Relaxed structures: GeSi3O8

Biaxial strain was applied to GeSi3O8 in the (001) plane. Positive strain is tensile. Indices refer to the conventional cell of the ordered crystal (C2/m). On the tetragonal axes of the simpler crystal in which Si and Ge aren't told apart, (001) is of the type {100}. The atoms and the rest of the lattice relaxed, so that the only stress is the imposed one.

GeSi3O8 (C2/m), +0.8% biaxial strain in the (001) plane, relaxed in PBEsol (GPAW):
{"group": "C2/m", "cell": {"a": 8.584, "b": 5.537, "c": 4.237, "beta": 90.43}, "sites": [["Ge", "2d", 0, 0.5, 0.5], ["O", "4i", 0.1554, 0.5, 0.1818], ["O", "4i", 0.1569, 0, 0.202], ["O", "8j", 0.0978, 0.2383, 0.7009], ["Si", "2c", 0, 0, 0.5], ["Si", "4e", 0.25, 0.25, 0]]}

GeSi3O8 (C2/m), +1.6% biaxial strain in the (001) plane, relaxed in PBEsol (GPAW):
{"group": "C2/m", "cell": {"a": 8.652, "b": 5.581, "c": 4.205, "beta": 90.46}, "sites": [["Ge", "2d", 0, 0.5, 0.5], ["O", "4i", 0.1569, 0.5, 0.1844], ["O", "4i", 0.158, 0, 0.2044], ["O", "8j", 0.0966, 0.2385, 0.7033], ["Si", "2c", 0, 0, 0.5], ["Si", "4e", 0.25, 0.25, 0]]}

GeSi3O8 (C2/m), +2.4% biaxial strain in the (001) plane, relaxed in PBEsol (GPAW):
{"group": "C2/m", "cell": {"a": 8.72, "b": 5.624, "c": 4.175, "beta": 90.49}, "sites": [["Ge", "2d", 0, 0.5, 0.5], ["O", "4i", 0.1581, 0.5, 0.1866], ["O", "4i", 0.1588, 0, 0.2063], ["O", "8j", 0.0956, 0.2386, 0.7051], ["Si", "2c", 0, 0, 0.5], ["Si", "4e", 0.25, 0.25, 0]]}

GeSi3O8 (C2/m), +2.4% biaxial strain in the (001) plane, other dimensions held, relaxed in PBEsol (GPAW):
{"group": "C2/m", "cell": {"a": 8.72, "b": 5.624, "c": 4.27, "beta": 90.41}, "sites": [["Ge", "2d", 0, 0.5, 0.5], ["O", "4i", 0.1565, 0.5, 0.1818], ["O", "4i", 0.1577, 0, 0.2011], ["O", "8j", 0.0969, 0.2385, 0.7003], ["Si", "2c", 0, 0, 0.5], ["Si", "4e", 0.25, 0.25, 0]]}
